Crystal record: ZrCoPt2 (I4/mmm)

The starting structure is a calculated one from the Alexandria database (agm002332652).

How was it computed?
Our DFT code relaxed the cell in r2SCAN, with our DFT code's soft PAW datasets, plane waves to 500 eV, Gaussian smearing of 0.1 eV. That geometry also served for the hybrid HSE06 (our DFT code). A copy was also relaxed with PBEsol (our DFT code).

Computing times, on virtual CPUs of a shared AMD EPYC server
Method | k-points | One run
r2SCAN (our DFT code) | 14×14×14 | 1.7 min on 2 CPUs
r2SCAN (VASP) | 14×14×14 | not given
PBEsol (our DFT code) | 14×14×14 | 88 s on 1 CPU
r2SCAN-L (VASP) | 14×14×14 | not given
r2SCAN+rVV10 (our DFT code) | 14×14×14 | 82 s on 2 CPUs
v2-sregTM (VASP) | 14×14×14 | not given
HSE06 (our DFT code) | 13×13×13 | 75 s on 16 CPUs
PBEsol+DMFT (w2dynamics) | 10×10×10 | not given
One run is the wall time to compute the 4-atom cell from scratch, at fixed geometry with those k-points, plus any analysis of its bands, orbitals and charges, which differs between methods. DMFT's k-points and times are for primitive cells, which can have fewer atoms, and one run covers its bands and all the iterations of its loop.

r2SCAN tends to overstate a metal's moments. HSE06 tends to make a metal's bands too wide and its moments too large, so a GGA is often nearer to measurement. Bulk ZrCoPt2 was computed with parallel spins. At its relaxed geometry under PBEsol, the lower of two antiparallel starts ends about 70 meV per magnetic atom higher, and no other order was tried. That test may not hold for r2SCAN, which finds much larger moments.

Where are the atoms?
The crystal is tetragonal (I4/mmm). Its primitive cell in JSON:
{"lattice_angstrom": [[-1.9745, 1.9745, 3.9887], [1.9745, -1.9745, 3.9887], [1.9745, 1.9745, -3.9887]], "species": ["Co", "Zr", "Pt", "Pt"], "fractional": [[0.5, 0.5, 0.0], [0.0, 0.0, 0.0], [0.75, 0.25, 0.5], [0.25, 0.75, 0.5]]}

What is known of its stability?
At 0 K, PBEsol finds no imaginary vibration at the zone centre.

What does the calculation predict?
Property | r2SCAN | HSE06 | PBEsol
Formation energy (eV/atom) | −0.811 | n/a | −0.733
Spin moment per atom (μB) | 0.43 | 0.54 | 0.35
Volume per atom (Å³) | 15.55 | n/a | 15.08
Bulk modulus (GPa) | n/a | n/a | 225

It has no band gap in r2SCAN. It has none in HSE06 either. Dynamical mean-field theory (PBEsol+DMFT in w2dynamics; U = 7.3 eV and J = 0.88 eV on Co d) describes the paramagnet at 600 K. Such results depend on U and J. The paramagnet is a metal whose quasiparticles are damped, so its mass enhancement is rough. It has a mass enhancement of 3.2 and unscreened d moments of up to 1.2 μB.